Monoclinic Tl2Cu2Cl3Br3 from first principles

Tl2Cu2Cl3Br3 was modelled from Cs2Cu2Cl3Br3 (Cm; itself made from CsCuCl3 by substitution) by replacing Cs by Tl.

Structure relaxed by PBEsol in the program GPAW. Also run on that structure: SCAN (VASP). Relaxed separately: the machine-learned potential PET-OMat-S.

Computing times, on virtual CPUs of a shared server
Method | k-points | One run
PBEsol (GPAW) | 5×5×5 | 2 min on 8 CPUs
SCAN (VASP) | 5×5×5 | not given
PET-OMat-S | n/a | under 1 s on 1 CPU
One run is the wall time to compute the 10-atom cell from scratch, at fixed geometry with those k-points, plus any analysis of its bands, orbitals and charges, which differs between methods.

A machine-learned potential finds that this structure, once disturbed, distorts and gains at least 7 meV per atom. The density of states is a broadened average over interpolated bands, and can be 20% or more from the value at the Fermi level itself. The formation energy's elemental references include the Br2 molecule.

Method | Formation energy (eV/atom) | Volume per atom (Å³) | Density of states at E_F (states/eV per atom) | Highest phonon at Γ (cm⁻¹)
PBEsol | −0.651 | 24.45 | 0.64 | n/a
PET-OMat-S | −0.748 | 28.06 | n/a | 280
SCAN | n/a | n/a | 0.58 | n/a

It has no band gap in PBEsol, and the states at the Fermi level are mainly Cu d and Br p. Local-orbital LDA in the program SIESTA disagrees on the formation energy, giving −0.977 eV/atom.

At 0 K, local-orbital LDA in the program SIESTA finds no imaginary vibration at the zone centre, though PET-OMat-S finds it unstable, with imaginary vibration at the zone centre (down to 64i cm⁻¹).

The crystal is monoclinic, Cm (No. 8), with a = 11.751 Å, b = 6.774 Å, c = 6.165 Å, β = 94.7°. Its sites are Cl 2a (0.1661, 0, 0.351), 4b (0.0844, 0.237, 0.814); Cu 2a (0.0027, 0, 0.530), 2a (0.0061, 0, 0.026); Br 2a (0.8221, 0, 0.700), 4b (0.4169, 0.245, 0.239); Tl 2a (0.3304, 0, 0.765), 2a (0.6699, 0, 0.232).